Computed properties of Ge2Sn2S3Te (Cm)

Ge2Sn2S3Te was modelled from Pb2Sn2S3Te (Cm; itself made from PbS by substitution) by replacing Pb by Ge.

Method
Structure relaxed by PBEsol in the program GPAW. Also run on that structure: the hybrid HSE06 (VASP).

Computing times, on virtual CPUs of a shared Intel Xeon server
Method | k-points | One run
PBEsol (GPAW) | 6×6×4 | 4.2 min on 2 CPUs
HSE06 (VASP) | 4×4×2 | not given
One run is the wall time to compute the 8-atom cell from scratch, at fixed geometry with those k-points, plus any analysis of its bands, orbitals and charges, which differs between methods.

Spin-orbit coupling is left out of the properties listed below, though the crystal holds Te. The formation energy's elemental references include the S8 molecule. Optical values are for the mean permittivity over polarisations, from direct transitions, broadened by 0.1 eV or more, and lack excitons, local fields and phonons. They have a k-mesh of their own (10×10×6), which can leave them a few per cent off. For HSE06 they come from the transitions of PBEsol, all moved by the difference between the direct gaps, which can jump by a few tenths of an eV where that gap changes its k-point or its bands. The onset of absorption is not the band gap. In tests on known crystals, it was typically 23% too low in PBEsol and 8% too low in r2SCAN, but 9% too high with the hybrid HSE06. In tests on known crystals, the index and extinction at 193 nm were typically 0.1 off, and at times 0.6. A method whose gap is too narrow can find absorption in a crystal that is really transparent at that wavelength.

Structure
The crystal is monoclinic (Cm). Its primitive cell in JSON:
{"lattice_angstrom": [[6.7937, -2.0036, 0.0177], [6.7937, 2.0036, 0.0177], [-1.2135, 0.0, 6.8774]], "species": ["S", "S", "S", "Sn", "Sn", "Te", "Ge", "Ge"], "fractional": [[0.12, 0.12, 0.357], [0.8739, 0.8739, 0.6136], [0.3542, 0.3542, 0.1295], [0.5029, 0.5029, 0.4755], [0.2686, 0.2686, 0.7436], [0.6143, 0.6143, 0.8904], [0.0051, 0.0051, 0.0342], [0.7611, 0.7611, 0.2563]]}

Properties
Property | Method and value
Band gap (eV) | PBEsol gives 0.16, HSE06 gives 0.45
Formation energy (eV/atom) | PBEsol gives −0.297
Volume per atom (Å³) | PBEsol gives 23.41
Onset of strong absorption (10 per μm), in eV | PBEsol gives 0.83, HSE06 gives 0.60
Reflectance at 589 nm (%) | PBEsol gives 62.0, HSE06 gives 60.3
Refractive index at 589 nm | PBEsol gives 5.14, HSE06 gives 5.64
Extinction coefficient at 193 nm | PBEsol gives 2.00, HSE06 gives 2.07

The machine-learned potential SevenNet-0 has no result, as it relaxes the crystal to another structure.